Crystal record: Sn2Ge2STe3 (Cm)

The starting structure is that of GeTe (R3m), with 1/4 of the Te replaced by S and 1/2 of the Ge replaced by Sn in one ordered arrangement.

We optimised the atoms and lattice with plane-wave PBE in VASP, keeping the symmetry. We then ran the hybrid PBEsol0 (PySCF) and TASK (GPAW) on the result. For comparison we relaxed it with the machine-learned potential PET-MAD-S 1.6.

Computing times, on virtual CPUs of a shared server
Method | k-points | One run
PBE (VASP) | 6×6×2 | not given
TASK (GPAW) | 6×6×2 | 3.3 min on 2 CPUs
PBEsol0 (PySCF) | 4×4×1 | not given
PET-MAD-S 1.6 | n/a | under 1 s on 1 CPU
One run is the wall time to compute the 8-atom cell from scratch, at fixed geometry with those k-points, plus any analysis of its bands, orbitals and charges, which differs between methods.

Spin-orbit coupling is left out of the properties listed below, though the crystal holds Te. The formation energy's elemental references include the S8 molecule.

The crystal is monoclinic (Cm). Its primitive cell in extended XYZ format, in Å:
8
Lattice="-0.7833 3.7669 -2.1379 -0.7833 3.7669 2.1379 14.2819 -0.0063 0" pbc="T T T"
S 4.991 1.253 0
Ge 12.709 7.447 0
Ge 10.377 1.807 0
Sn 2.549 5.682 0
Sn 6.22 3.725 0
Te 1.014 3.033 0
Te 7.497 6.809 0
Te 11.398 4.911 0

Sn has 3 S at 2.76 to 3.23 and 3 Te at 3.05 to 3.35 Å; Ge has 6 Te at 2.85 to 3.28 Å.

Property | Method and value
Band gap (eV) | PBE gives 0.45, PBEsol0 gives 1.37, TASK gives 0.94
Formation energy (eV/atom) | PBE gives −0.209, PET-MAD-S 1.6 gives −0.182
Volume per atom (Å³) | PBE gives 28.75, PET-MAD-S 1.6 gives 28.61
Bulk modulus (GPa) | PET-MAD-S 1.6 gives 28
Harmonic-mean hole mass (m_e) | PBE gives 0.13

In PBE the gap is nearly direct; the valence edge is mainly Te p and Sn s.

At 0 K, PET-MAD-S 1.6 finds no imaginary vibration in a supercell of 32 atoms.